Relaxed structures: La2Fe2Al2C

In La2Fe2Al2C, one La atom in 8 was replaced by K or Lu. All runs used one cell of 28 atoms, in which the atoms and the lattice relaxed.

La2Fe2Al2C (C2/m), relaxed in r2SCAN+rVV10+SOC:
{"group": "C2/m", "cell": {"a": 11.145, "b": 4.18, "c": 7.429, "beta": 130.78}, "sites": [["Al", "4i", 0.1767, 0, 0.6029], ["C", "2a", 0, 0, 0], ["Fe", "4i", 0.1864, 0, 0.2906], ["La", "4i", 0.0567, 0.5, 0.8245]]}

La2Fe2Al2C (C2/m), relaxed in HSE06:
{"group": "C2/m", "cell": {"a": 11.414, "b": 4.1, "c": 7.469, "beta": 130.3}, "sites": [["Al", "4i", 0.1869, 0, 0.7633], ["C", "2a", 0, 0, 0], ["Fe", "4i", 0.1816, 0, 0.0741], ["La", "4i", 0.0493, 0.5, 0.2833]]}

K substituting for La in La2Fe2Al2C (C2/m), 1 in 8, relaxed in r2SCAN:
28
Lattice="0 -8.3948 0 4.9403 4.1974 -5.653 6.3799 4.1974 5.613" pbc="T T T"
C 4.962 4.197 -5.61
Fe 5.586 0 -4.065
Fe 5.532 4.197 -3.949
Al 6.56 -2.081 -3.419
Al 6.56 2.081 -3.419
Al 3.987 0 -2.291
Al 3.916 -4.197 -2.211
Fe 4.999 -2.134 -1.635
Fe 4.999 2.134 -1.635
La 1.506 -6.315 -0.983
La 1.506 -2.08 -0.983
La 7.066 0 -0.991
La 7.218 4.197 -1.047
C 5.744 -2.173 -0.031
C 5.744 2.173 -0.031
La 4.184 -4.197 0.975
K 3.968 0 0.957
La 9.803 2.083 0.954
La 9.803 6.311 0.954
Fe 6.38 -2.11 1.608
Fe 6.38 2.11 1.608
Al 7.36 0 2.186
Al 7.363 4.197 2.2
Al 4.748 -2.128 3.389
Al 4.748 2.128 3.389
Fe 5.74 0 3.934
Fe 5.777 -4.197 4.005
C 6.343 0 5.58

K substituting for La in La2Fe2Al2C (C2/m), 1 in 8, relaxed in PBEsol:
28
Lattice="0 -8.3976 0 4.8104 4.1988 -5.6737 6.0499 4.1988 5.4918" pbc="T T T"
C 4.851 4.199 -5.63
Fe 5.434 0 -4.073
Fe 5.376 4.199 -3.957
Al 6.436 -2.078 -3.442
Al 6.436 2.078 -3.442
Al 3.778 0 -2.353
Al 3.718 -4.199 -2.268
Fe 4.8 -2.129 -1.724
Fe 4.8 2.129 -1.724
La 6.955 4.199 -1.079
La 1.464 -6.307 -0.966
La 1.464 -2.09 -0.966
La 6.801 0 -1.036
C 10.817 4.199 -0.208
C 5.502 -2.164 -0.105
C 5.502 2.164 -0.105
La 9.387 2.076 0.792
La 9.387 6.321 0.792
La 3.995 -4.199 0.878
K 3.789 0 0.852
Fe 6.11 -2.114 1.541
Fe 6.11 2.114 1.541
Al 7.086 0 2.11
Al 7.112 4.199 2.12
Al 4.421 -2.132 3.267
Al 4.421 2.132 3.267
Fe 5.425 0 3.816
Fe 5.48 -4.199 3.882

K substituting for La in La2Fe2Al2C (C2/m), 1 in 8, relaxed in r2SCAN+rVV10+SOC:
28
Lattice="0 -8.4107 0 4.8829 4.2054 -5.6673 6.2276 4.2054 5.5589" pbc="T T T"
C 4.912 4.205 -5.624
Fe 5.518 0 -4.076
Fe 5.467 4.205 -3.958
Al 6.499 -2.083 -3.431
Al 6.499 2.083 -3.431
Al 3.893 0 -2.328
Al 3.836 -4.205 -2.242
Fe 4.905 -2.134 -1.675
Fe 4.905 2.134 -1.675
La 7.105 4.205 -1.068
La 1.497 -6.327 -0.976
La 1.497 -2.084 -0.976
La 6.952 0 -1.018
C 5.636 -2.175 -0.066
C 5.636 2.175 -0.066
C 11.07 4.205 -0.141
La 4.088 -4.205 0.933
K 3.885 0 0.907
La 9.607 2.084 0.879
La 9.607 6.327 0.879
Fe 6.258 -2.113 1.578
Fe 6.258 2.113 1.578
Al 7.232 0 2.153
Al 7.242 4.205 2.167
Al 4.601 -2.134 3.332
Al 4.601 2.134 3.332
Fe 5.635 -4.205 3.95
Fe 5.593 0 3.878

K substituting for La in La2Fe2Al2C (C2/m), 1 in 8, relaxed in HSE06:
28
Lattice="0 -8.2687 0 5.0105 4.1344 -5.5944 6.5473 4.1344 5.6219" pbc="T T T"
C 5.036 4.134 -5.554
Fe 5.636 0 -4.015
Fe 5.611 4.134 -3.897
Al 6.616 -2.054 -3.385
Al 6.616 2.054 -3.385
Al 4.093 0 -2.237
Al 4.072 -4.134 -2.129
Fe 5.127 -2.088 -1.581
Fe 5.127 2.088 -1.581
La 1.504 -6.215 -1.01
La 1.504 -2.054 -1.01
La 7.189 0 -0.983
La 7.327 4.134 -1.025
C 5.884 -2.165 0.017
C 5.884 2.165 0.017
La 4.314 -4.134 1.027
K 4.032 0 1.005
La 10.045 2.044 1.04
La 10.045 6.225 1.04
Fe 6.493 -2.078 1.655
Fe 6.493 2.078 1.655
Al 7.471 0 2.15
Al 7.475 4.134 2.199
Al 4.919 -2.1 3.431
Al 4.919 2.1 3.431
Fe 5.927 0 3.925
Fe 5.952 -4.134 4.006
C 6.498 0 5.578

Lu substituting for La in La2Fe2Al2C (C2/m), 1 in 8, relaxed in r2SCAN:
28
Lattice="0 -8.3124 0 4.8415 4.1562 -5.594 6.3374 4.1562 5.624" pbc="T T T"
Fe 5.53 0 -3.96
Fe 5.536 4.156 -4.006
Al 6.57 -2.089 -3.377
Al 6.57 2.089 -3.377
Al 3.924 -4.156 -2.229
Al 3.908 0 -2.162
Fe 4.92 -2.063 -1.611
Fe 4.92 2.063 -1.611
La 1.495 -6.261 -0.98
La 1.495 -2.052 -0.98
La 7.105 0 -0.965
La 7.041 4.156 -0.973
C 0.017 -4.156 -0.006
C 5.544 -2.019 0.039
C 11.14 0 0.007
C 5.544 2.019 0.039
La 4.091 -4.156 0.984
Lu 4.285 0 1.044
La 9.701 2.093 1.015
La 9.701 6.219 1.015
Fe 6.234 -2.046 1.655
Fe 6.234 2.046 1.655
Al 7.234 4.156 2.228
Al 7.289 0 2.257
Al 4.606 -2.045 3.376
Al 4.606 2.045 3.376
Fe 5.611 -4.156 3.978
Fe 5.654 0 3.99

Lu substituting for La in La2Fe2Al2C (C2/m), 1 in 8, relaxed in PBEsol:
28
Lattice="0 -8.2967 0 4.7317 4.1483 -5.5767 6.1075 4.1483 5.5319" pbc="T T T"
Fe 5.418 4.148 -3.994
Fe 5.4 0 -3.933
Al 6.451 -2.088 -3.376
Al 6.451 2.088 -3.376
Al 3.759 -4.148 -2.259
Al 3.728 0 -2.193
Fe 4.765 -2.055 -1.652
Fe 4.765 2.055 -1.652
La 1.463 -6.243 -0.951
La 1.463 -2.054 -0.951
La 6.902 0 -0.977
La 6.831 4.148 -0.979
C 10.799 0 -0.072
C 0.023 -4.148 -0.001
C 5.369 -2.008 0.002
C 5.369 2.008 0.002
La 3.961 -4.148 0.92
La 9.392 2.089 0.908
La 9.392 6.208 0.908
Lu 4.114 0 0.991
Fe 6.053 -2.046 1.618
Fe 6.053 2.046 1.618
Al 7.116 0 2.207
Al 7.08 4.148 2.185
Al 4.392 -2.041 3.3
Al 4.392 2.041 3.3
Fe 5.405 -4.148 3.878
Fe 5.445 0 3.902

Lu substituting for La in La2Fe2Al2C (C2/m), 1 in 8, relaxed in r2SCAN+rVV10+SOC:
28
Lattice="0 -8.3138 0 4.7977 4.1569 -5.5925 6.2392 4.1569 5.587" pbc="T T T"
Fe 5.481 0 -3.953
Fe 5.49 4.157 -4.008
Al 6.517 -2.092 -3.379
Al 6.517 2.092 -3.379
Al 3.864 -4.157 -2.248
Al 3.843 0 -2.178
Fe 4.855 -2.062 -1.632
Fe 4.855 2.062 -1.632
La 1.489 -6.261 -0.971
La 1.489 -2.053 -0.971
La 7.027 0 -0.975
La 6.96 4.157 -0.98
C 0.02 -4.157 -0.003
C 5.469 -2.016 0.022
C 10.995 0 -0.032
C 5.469 2.016 0.022
La 4.029 -4.157 0.957
Lu 4.215 0 1.026
La 9.566 2.094 0.971
La 9.566 6.22 0.971
Fe 6.158 -2.047 1.638
Fe 6.158 2.047 1.638
Al 7.207 0 2.238
Al 7.159 4.157 2.21
Al 4.519 -2.045 3.342
Al 4.519 2.045 3.342
Fe 5.519 -4.157 3.937
Fe 5.562 0 3.956

Lu substituting for La in La2Fe2Al2C (C2/m), 1 in 8, relaxed in HSE06:
28
Lattice="0 -8.1675 0 4.8944 4.0837 -5.5687 6.4858 4.0837 5.667" pbc="T T T"
Fe 5.567 4.084 -3.955
Fe 5.558 0 -3.938
Al 6.601 -2.039 -3.362
Al 6.601 2.04 -3.362
Al 4.026 -4.084 -2.172
Al 4.009 0 -2.129
Fe 5.028 -2.028 -1.579
Fe 5.028 2.028 -1.579
La 1.483 -6.152 -1.009
La 1.483 -2.016 -1.009
La 7.192 0 -0.958
La 7.142 4.084 -0.977
C 5.658 -2.007 0.072
C 11.352 0 0.084
C 5.658 2.007 0.072
La 4.195 -4.084 1.045
Lu 4.4 0 1.103
La 9.906 2.055 1.114
La 9.906 6.112 1.114
Fe 6.334 -2.005 1.692
Fe 6.334 2.005 1.692
Al 7.326 4.084 2.243
Al 7.398 0 2.283
Al 4.767 -2.019 3.432
Al 4.767 2.019 3.432
Fe 5.784 -4.084 4.022
Fe 5.811 0 4.018
C 6.492 0 5.654
